Relaxed structures: Ag2NiSn

In Ag2NiSn, every Ni atom was replaced by Co or Au. Each began in the structure of Ag2NiSn, and the atoms and the lattice relaxed within its symmetry.

Ag2NiSn (Fm-3m), unstable to distortion according to a learned potential, relaxed in LDA (VASP):
{"group": "Fm-3m", "cell": {"a": 6.321}, "sites": [["Ag", "8c", 0.25, 0.25, 0.25], ["Ni", "4b", 0, 0, 0.5], ["Sn", "4a", 0, 0, 0]]}

Ag2CoSn (Fm-3m), spin-polarized, unstable to distortion according to a learned potential, relaxed in LDA (VASP):
{"group": "Fm-3m", "cell": {"a": 6.316}, "sites": [["Ag", "8c", 0.25, 0.25, 0.25], ["Co", "4b", 0, 0, 0.5], ["Sn", "4a", 0, 0, 0]]}

Ag2AuSn (Fm-3m), unstable to distortion according to a learned potential, relaxed in LDA (VASP):
{"group": "Fm-3m", "cell": {"a": 6.591}, "sites": [["Ag", "8c", 0.25, 0.25, 0.25], ["Au", "4b", 0, 0, 0.5], ["Sn", "4a", 0, 0, 0]]}

Ag2AuSn (Fm-3m), held on the lattice of Ag2NiSn, relaxed in PBEsol (Quantum ESPRESSO):
{"group": "Fm-3m", "cell": {"a": 6.396}, "sites": [["Ag", "8c", 0.25, 0.25, 0.25], ["Au", "4b", 0, 0, 0.5], ["Sn", "4a", 0, 0, 0]]}

Ag2AuSn (Fm-3m), held on the lattice of Ag2NiSn, relaxed in LDA (VASP):
{"group": "Fm-3m", "cell": {"a": 6.322}, "sites": [["Ag", "8c", 0.25, 0.25, 0.25], ["Au", "4b", 0, 0, 0.5], ["Sn", "4a", 0, 0, 0]]}
